Relaxed structures: In4As3Sb

One point defect at a time was put into In4As3Sb: In vacancy (site 5 of 5); As-on-Sb antisite; O interstitial. The perfect cell has 32 atoms. Its lattice was held, and the atoms relaxed.

In4As3Sb (P1), relaxed in r2SCAN:
32
Lattice="-6.9406 3.1136 0.0051 6.9406 9.3407 -0.0051 -1.3799 -3.1136 -11.1436" pbc="T T T"
As -3.472 -0.791 -10.485
As -3.472 5.436 -10.485
In -5.533 0.747 -9.769
In 1.408 3.86 -9.774
As -0.677 2.331 -9.146
As -0.677 8.558 -9.146
In -2.782 3.825 -8.486
In 4.159 6.939 -8.492
As 2.1 5.449 -7.753
As -4.84 2.336 -7.748
In 0.08 0.81 -7.119
In 0.08 7.037 -7.119
Sb -2.089 -0.77 -6.3
Sb -2.089 5.457 -6.3
In -4.16 0.98 -5.569
In 2.78 4.093 -5.574
Sb 0.709 2.344 -4.845
Sb 0.709 8.571 -4.845
In -1.459 3.923 -4.024
In 5.481 7.037 -4.029
As -3.481 2.336 -3.392
As 3.46 5.449 -3.397
In -5.538 3.825 -2.651
In 1.402 6.939 -2.656
As -0.703 5.445 -1.998
As 6.237 8.558 -2.004
In -2.787 6.974 -1.368
In 4.153 10.088 -1.373
As -4.849 5.436 -0.654
As 2.092 8.549 -0.659
In 0 3.84 0
In 0 10.067 0

In4As3Sb (P1), relaxed in PBEsol:
32
Lattice="-6.9081 3.1004 0.006 6.9081 9.3011 -0.006 -1.3721 -3.1004 -11.0961" pbc="T T T"
As -3.455 -0.787 -10.441
As -3.455 5.413 -10.441
In -5.507 0.742 -9.726
In 1.402 3.843 -9.732
As -0.675 2.322 -9.107
As -0.675 8.523 -9.107
In 4.139 6.911 -8.455
In -2.769 3.81 -8.449
As -4.819 2.326 -7.714
As 2.089 5.426 -7.72
In 0.078 0.807 -7.088
In 0.078 7.008 -7.088
Sb -2.08 -0.767 -6.272
Sb -2.08 5.434 -6.272
In 2.768 4.077 -5.551
In -4.14 0.977 -5.545
Sb 0.708 2.333 -4.826
Sb 0.708 8.533 -4.826
In -1.45 3.907 -4.007
In 5.458 7.007 -4.013
As -3.462 2.325 -3.378
As 3.446 5.426 -3.384
In -5.51 3.81 -2.639
In 1.398 6.91 -2.645
As -0.697 5.422 -1.99
As 6.211 8.522 -1.996
In -2.773 6.943 -1.363
In 4.135 10.043 -1.369
As -4.825 5.413 -0.651
As 2.083 8.513 -0.657
In 0.001 3.823 0.001
In 0.001 10.024 0.001

A neutral In vacancy (site 5 of 5) in In4As3Sb (P1), 32-atom cell, relaxed in r2SCAN:
31
Lattice="-6.9406 3.1136 0.0051 6.9406 9.3407 -0.0051 -1.3799 -3.1136 -11.1436" pbc="T T T"
In -1.395 6.95 -11.14
As -3.311 -0.617 -10.613
As -3.483 5.428 -10.464
In -5.503 0.768 -9.919
In 1.36 3.827 -9.736
As -0.72 2.219 -9.362
As -0.666 8.591 -9.163
In 4.149 7.038 -8.628
In -2.716 3.754 -8.517
As -4.846 2.316 -7.783
As 2.128 5.483 -7.768
In 0.068 0.844 -7.239
In 0.078 7.052 -7.131
Sb -2.074 -0.776 -6.327
Sb -2.057 5.421 -6.267
In -4.169 0.975 -5.579
In 2.795 4.097 -5.58
Sb 0.688 2.346 -4.877
Sb 0.708 8.531 -4.802
In 5.47 7.033 -4.018
In -1.428 3.957 -3.888
As -3.493 2.345 -3.396
As 3.465 5.419 -3.359
In -5.518 3.892 -2.582
In 1.336 6.844 -2.565
As 6.235 8.581 -2.011
As -0.66 5.269 -1.706
In -2.793 6.859 -1.327
In 4.158 10.137 -1.315
As -5.033 5.598 -0.6
As 2.09 8.543 -0.643

A neutral In vacancy (site 5 of 5) in In4As3Sb (P1), 32-atom cell, relaxed in PBEsol:
31
Lattice="-6.9081 3.1004 0.006 6.9081 9.3011 -0.006 -1.3721 -3.1004 -11.0961" pbc="T T T"
As -3.238 -0.541 -10.605
As -3.468 5.402 -10.414
In -5.475 0.777 -9.903
In 1.333 3.796 -9.691
As -0.744 2.158 -9.402
As -0.659 8.568 -9.13
In 4.124 7.035 -8.623
In -2.689 3.725 -8.481
As -4.828 2.302 -7.755
As 2.126 5.465 -7.748
In 0.057 0.847 -7.234
In 0.077 7.026 -7.103
Sb -2.066 -0.776 -6.305
Sb -2.037 5.384 -6.232
In -4.158 0.965 -5.551
In 2.788 4.08 -5.565
Sb 0.678 2.341 -4.873
Sb 0.706 8.473 -4.761
In 5.444 6.997 -4
In -1.41 3.953 -3.838
As -3.481 2.347 -3.379
As 3.457 5.373 -3.334
In -5.493 3.898 -2.567
In 1.323 6.784 -2.527
As 6.204 8.557 -2.006
As -0.63 5.176 -1.595
In -2.766 0.815 -1.293
In -2.766 6.801 -1.306
As 1.845 2.528 -0.593
As 2.088 8.512 -0.637
In -0.017 10.023 0.001

A neutral As-on-Sb antisite in In4As3Sb (P1), 32-atom cell, relaxed in r2SCAN:
32
Lattice="-6.9406 3.1136 0.0051 6.9406 9.3407 -0.0051 -1.3799 -3.1136 -11.1436" pbc="T T T"
In -1.372 6.95 -11.109
As -3.46 -0.784 -10.508
As -3.484 5.436 -10.464
In -5.527 0.754 -9.77
In 1.389 3.879 -9.775
As -0.685 2.331 -9.143
As -0.659 8.56 -9.105
In -2.793 3.818 -8.458
In 4.166 6.95 -8.5
As -4.849 2.302 -7.705
As 2.084 5.487 -7.746
In 0.065 0.8 -7.113
In 0.108 7.113 -7.005
Sb -2.093 -0.798 -6.277
Sb -2.072 5.479 -6.291
In 2.777 4.099 -5.584
In -4.244 0.87 -5.526
Sb 0.707 2.342 -4.843
As 0.712 8.569 -4.84
In -1.347 10.072 -4.059
In -1.483 3.906 -4.032
As -3.504 2.302 -3.403
As 3.475 5.481 -3.427
In 1.392 7.01 -2.768
In -5.54 3.817 -2.644
As -0.698 5.481 -2.045
As 6.251 8.52 -2.009
In -2.794 7 -1.382
In 4.161 10.068 -1.385
As -4.845 5.446 -0.66
As 2.079 8.544 -0.692
In 0.004 3.872 -0.03

A neutral As-on-Sb antisite in In4As3Sb (P1), 32-atom cell, relaxed in PBEsol:
32
Lattice="-6.9081 3.1004 0.006 6.9081 9.3011 -0.006 -1.3721 -3.1004 -11.0961" pbc="T T T"
In -1.364 6.92 -11.06
As -3.443 -0.78 -10.464
As -3.467 5.413 -10.419
In -5.5 0.751 -9.727
In 1.383 3.862 -9.732
As -0.683 2.321 -9.103
As -0.656 8.524 -9.066
In 4.148 6.922 -8.464
In -2.78 3.802 -8.421
As -4.827 2.292 -7.671
As 2.074 5.465 -7.714
In 0.063 0.796 -7.082
In 0.106 7.083 -6.974
Sb -2.062 5.454 -6.264
Sb -2.084 -0.794 -6.249
In 2.765 4.083 -5.562
In -4.224 0.868 -5.501
Sb 0.707 2.331 -4.824
As 0.71 8.532 -4.82
In -1.474 3.889 -4.015
In -1.339 10.03 -4.042
As -3.486 2.292 -3.389
As 3.46 5.458 -3.414
In 1.387 6.98 -2.757
In -5.513 3.801 -2.632
As -0.692 5.458 -2.038
As 6.223 8.485 -2.001
In -2.779 6.97 -1.377
In 4.142 10.025 -1.379
As -4.822 5.423 -0.657
As 2.069 8.507 -0.689
In 0.004 3.855 -0.031

A neutral O interstitial in In4As3Sb (P1), 32-atom cell, relaxed in r2SCAN:
33
Lattice="-6.9406 3.1136 0.0051 6.9406 9.3407 -0.0051 -1.3799 -3.1136 -11.1436" pbc="T T T"
In -1.316 6.952 -11.083
As -3.458 -0.758 -10.486
As -3.442 5.452 -10.501
In -5.508 0.78 -9.761
In 1.369 3.797 -9.846
As -0.714 2.334 -9.172
As -0.618 8.57 -9.125
In 4.052 6.734 -8.696
In -2.769 3.873 -8.481
As 1.999 5.344 -7.833
As -4.798 2.36 -7.739
In 0.15 0.862 -7.173
In 0.119 7.049 -7.108
O 4.047 7.443 -6.797
Sb -2.071 5.498 -6.296
Sb -1.946 -0.478 -5.88
In 2.817 4.16 -5.612
In -4.17 1.143 -5.464
Sb 0.766 8.615 -4.862
Sb 0.741 2.384 -4.847
In -1.431 3.959 -4.033
In -1.335 10.173 -3.841
As 3.513 5.49 -3.418
As -3.483 2.458 -3.3
In 1.447 6.967 -2.694
In -5.543 3.924 -2.593
As -0.662 5.48 -2.02
As 6.295 8.621 -1.859
In -2.744 7.007 -1.396
In 4.156 10.125 -1.363
As 2.114 8.555 -0.685
As -4.811 5.509 -0.616
In 0.003 3.863 -0.023

A neutral O interstitial in In4As3Sb (P1), 32-atom cell, relaxed in PBEsol:
33
Lattice="-6.9081 3.1004 0.006 6.9081 9.3011 -0.006 -1.3721 -3.1004 -11.0961" pbc="T T T"
In -1.307 6.924 -11.027
As -3.434 -0.757 -10.451
As -3.422 5.429 -10.461
In 1.363 3.773 -9.807
In -5.473 0.771 -9.722
As -0.715 2.323 -9.135
As -0.61 8.538 -9.081
In 4.036 6.712 -8.658
In -2.757 3.861 -8.445
As 1.996 5.314 -7.8
As -4.773 2.347 -7.71
In 0.139 0.846 -7.149
In 0.127 7.016 -7.076
O 3.965 7.413 -6.748
Sb -2.056 5.471 -6.27
Sb -1.951 -0.475 -5.842
In 2.806 4.14 -5.588
In -4.158 1.162 -5.433
Sb 0.741 2.362 -4.838
Sb 0.775 8.579 -4.846
In -1.415 3.939 -4.018
In -1.318 10.125 -3.818
As 3.5 5.468 -3.41
As -3.462 2.457 -3.28
In 1.443 6.941 -2.681
In -5.52 3.917 -2.577
As -0.651 5.459 -2.018
As 6.272 8.585 -1.849
In -2.727 6.978 -1.397
In 4.136 10.076 -1.362
As 2.104 8.519 -0.68
As -4.782 5.49 -0.61
In 0.004 3.849 -0.028
